Relaxed structures: WReS4

A uniaxial stress strained a sheet of WReS4 in its plane, at right angles to a shortest lattice vector. Positive strain is tensile. The atoms and the rest of the lattice relaxed, so that the only stress is the imposed one.

A sheet of WReS4, relaxed in LDA (GPAW):
6
Lattice="5.4135 0 0 0 3.0662 0 0 0 16.3103" pbc="T T F"
S 0.899 1.533 6.515
S 3.62 0 6.655
W 0.111 0 8.155
Re 2.582 1.533 8.155
S 3.62 0 9.655
S 0.899 1.533 9.796

A sheet of WReS4, -2% uniaxial strain in its plane, at right angles to a shortest lattice vector, relaxed in LDA (GPAW):
6
Lattice="5.3052 0 0 0 3.0825 0 0 0 16.3103" pbc="T T F"
S 0.878 1.541 6.51
S 3.543 0 6.634
W 0.102 0 8.155
Re 2.55 1.541 8.155
S 3.543 0 9.676
S 0.878 1.541 9.8

A sheet of WReS4, -1% uniaxial strain in its plane, at right angles to a shortest lattice vector, relaxed in LDA (GPAW):
6
Lattice="5.3594 0 0 0 3.0739 0 0 0 16.3103" pbc="T T F"
S 0.888 1.537 6.512
S 3.582 0 6.645
W 0.107 0 8.155
Re 2.565 1.537 8.155
S 3.582 0 9.666
S 0.888 1.537 9.798

A sheet of WReS4, +1% uniaxial strain in its plane, at right angles to a shortest lattice vector, relaxed in LDA (GPAW):
6
Lattice="5.4676 0 0 0 3.0601 0 0 0 16.3103" pbc="T T F"
S 0.909 1.53 6.518
S 3.658 0 6.666
W 0.114 0 8.155
Re 2.599 1.53 8.155
S 3.658 0 9.645
S 0.909 1.53 9.792

A sheet of WReS4, +2% uniaxial strain in its plane, at right angles to a shortest lattice vector, relaxed in LDA (GPAW):
6
Lattice="5.5218 0 0 0 3.0543 0 0 0 16.3103" pbc="T T F"
S 0.919 1.527 6.523
S 3.696 0 6.676
W 0.115 0 8.155
Re 2.619 1.527 8.155
S 3.696 0 9.635
S 0.919 1.527 9.787

A sheet of WReS4, +2% uniaxial strain in its plane, at right angles to a shortest lattice vector, other dimensions held, relaxed in LDA (GPAW):
6
Lattice="5.5218 0 0 0 3.0668 0 0 0 16.3103" pbc="T T F"
S 0.919 1.533 6.527
S 3.695 0 6.677
W 0.115 0 8.155
Re 2.621 1.533 8.155
S 3.695 0 9.633
S 0.919 1.533 9.784
